Relaxed structures: Hf3NbN4

The amount of Se in Hf3NbN4 was varied, by putting it in place of one N atom (next to 4 Hf and 2 Nb) in cells of 32, 16 and 8 atoms. In each cell the atoms and the lattice relaxed.

Se substituting for N (next to 4 Hf and 2 Nb) in Hf3NbN4 (Pm-3m), 6.25% Se, relaxed in r2SCAN (VASP):
{"group": "I4/mmm", "cell": {"a": 9.138, "c": 9.075}, "sites": [["Hf", "8f", 0.25, 0.25, 0.25], ["Hf", "8i", 0, 0.2763, 0], ["Hf", "8j", 0, 0.251, 0.5], ["N", "2b", 0, 0, 0.5], ["N", "4c", 0, 0.5, 0], ["N", "8h", 0.2491, 0.2491, 0.5], ["N", "16n", 0, 0.2473, 0.2478], ["Nb", "4d", 0, 0.5, 0.25], ["Nb", "4e", 0, 0, 0.2818], ["Se", "2a", 0, 0, 0]]}

Se substituting for N (next to 4 Hf and 2 Nb) in Hf3NbN4 (Pm-3m), 6.25% Se, relaxed in PBEsol (VASP):
{"group": "I4/mmm", "cell": {"a": 9.083, "c": 9.025}, "sites": [["Hf", "8f", 0.25, 0.25, 0.25], ["Hf", "8i", 0, 0.2753, 0], ["Hf", "8j", 0, 0.2505, 0.5], ["N", "2b", 0, 0, 0.5], ["N", "4c", 0, 0.5, 0], ["N", "8h", 0.2491, 0.2491, 0.5], ["N", "16n", 0, 0.2479, 0.2484], ["Nb", "4d", 0, 0.5, 0.25], ["Nb", "4e", 0, 0, 0.2804], ["Se", "2a", 0, 0, 0]]}

Se substituting for N (next to 4 Hf and 2 Nb) in Hf3NbN4 (Pm-3m), 12.5% Se, relaxed in r2SCAN (VASP):
{"group": "I4/mmm", "cell": {"a": 6.55, "c": 9.192}, "sites": [["Hf", "4d", 0, 0.5, 0.25], ["Hf", "8h", 0.2284, 0.2284, 0.5], ["N", "2b", 0, 0, 0.5], ["N", "4c", 0, 0.5, 0], ["N", "8f", 0.25, 0.25, 0.25], ["Nb", "4e", 0, 0, 0.2712], ["Se", "2a", 0, 0, 0]]}

Se substituting for N (next to 4 Hf and 2 Nb) in Hf3NbN4 (Pm-3m), 12.5% Se, relaxed in PBEsol (VASP):
{"group": "I4/mmm", "cell": {"a": 6.51, "c": 9.13}, "sites": [["Hf", "4d", 0, 0.5, 0.25], ["Hf", "8h", 0.2294, 0.2294, 0.5], ["N", "2b", 0, 0, 0.5], ["N", "4c", 0, 0.5, 0], ["N", "8f", 0.25, 0.25, 0.25], ["Nb", "4e", 0, 0, 0.271], ["Se", "2a", 0, 0, 0]]}

Se substituting for N (next to 4 Hf and 2 Nb) in Hf3NbN4 (Pm-3m), 25% Se, relaxed in r2SCAN (VASP):
8
Lattice="4.3534 0 0.0007 0 4.3534 0.0007 0.0016 0.0016 6.8691" pbc="T T T"
Se 0.022 4.342 2.375
Hf 0.022 2.165 4.232
Hf 2.199 4.342 4.233
N 2.199 2.165 4.383
Nb 0.022 4.341 6.421
N 0.022 2.165 6.461
Hf 2.198 2.165 6.492
N 2.199 4.341 6.461

Se substituting for N (next to 4 Hf and 2 Nb) in Hf3NbN4 (Pm-3m), 25% Se, relaxed in PBEsol (VASP):
8
Lattice="4.331 -0.0002 -0.0009 -0.0002 4.331 -0.0009 -0.0009 -0.0009 6.7765" pbc="T T T"
Se 0.019 4.317 2.34
Hf 0.02 2.152 4.158
Hf 2.185 4.317 4.157
N 2.185 2.152 4.308
N 0.02 2.152 6.379
Hf 2.186 2.152 6.41
Nb 0.02 4.318 6.363
N 2.186 4.318 6.378
